Relaxed structures: Li3Mn3SbO8

Biaxial strain was applied to Li3Mn3SbO8 in the (001) plane. Positive strain is tensile. Indices refer to the conventional cell of the ordered crystal (C2/m). On the hexagonal axes of the simpler crystal in which Li and Mn aren't told apart, (001) is of the type {0001}. The atoms and the rest of the lattice relaxed, so that the only stress is the imposed one.

Li3Mn3SbO8 (C2/m), +1.2% biaxial strain in the (001) plane, spin-polarized, relaxed in PBEsol (VASP):
{"group": "C2/m", "cell": {"a": 10.382, "b": 6.217, "c": 6.06, "beta": 125.42}, "sites": [["Li", "2c", 0, 0, 0.5], ["Li", "4e", 0.25, 0.25, 0], ["Mn", "2b", 0, 0.5, 0], ["Mn", "4f", 0.25, 0.25, 0.5], ["O", "4i", 0.2314, 0, 0.1985], ["O", "4i", 0.2485, 0.5, 0.3063], ["O", "8j", 0.0194, 0.2324, 0.2496], ["Sb", "2a", 0, 0, 0]]}

Li3Mn3SbO8 (C2/m), +2.4% biaxial strain in the (001) plane, spin-polarized, relaxed in PBEsol (VASP):
{"group": "C2/m", "cell": {"a": 10.395, "b": 6.291, "c": 6.055, "beta": 124.98}, "sites": [["Li", "2c", 0, 0, 0.5], ["Li", "4f", 0.25, 0.25, 0.5], ["Mn", "2b", 0, 0.5, 0], ["Mn", "4e", 0.25, 0.25, 0], ["O", "4i", 0.2296, 0, 0.2633], ["O", "4i", 0.246, 0.5, 0.1867], ["O", "8j", 0.0213, 0.2309, 0.7913], ["Sb", "2a", 0, 0, 0]]}

Li3Mn3SbO8 (C2/m), +3.6% biaxial strain in the (001) plane, spin-polarized, relaxed in PBEsol (VASP):
{"group": "C2/m", "cell": {"a": 10.358, "b": 6.364, "c": 6.046, "beta": 124.13}, "sites": [["Li", "2c", 0, 0, 0.5], ["Li", "4f", 0.25, 0.25, 0.5], ["Mn", "2b", 0, 0.5, 0], ["Mn", "4e", 0.25, 0.25, 0], ["O", "4i", 0.2278, 0, 0.2624], ["O", "4i", 0.243, 0.5, 0.1824], ["O", "8j", 0.0233, 0.2292, 0.7933], ["Sb", "2a", 0, 0, 0]]}

Li3Mn3SbO8 (C2/m), +3.6% biaxial strain in the (001) plane, other dimensions held, spin-polarized, relaxed in PBEsol (VASP):
{"group": "C2/m", "cell": {"a": 10.509, "b": 6.364, "c": 6.135, "beta": 125.03}, "sites": [["Li", "2c", 0, 0, 0.5], ["Li", "4f", 0.25, 0.25, 0.5], ["Mn", "2b", 0, 0.5, 0], ["Mn", "4e", 0.25, 0.25, 0], ["O", "4i", 0.2271, 0, 0.2647], ["O", "4i", 0.2446, 0.5, 0.1796], ["O", "8j", 0.0239, 0.2294, 0.7971], ["Sb", "2a", 0, 0, 0]]}
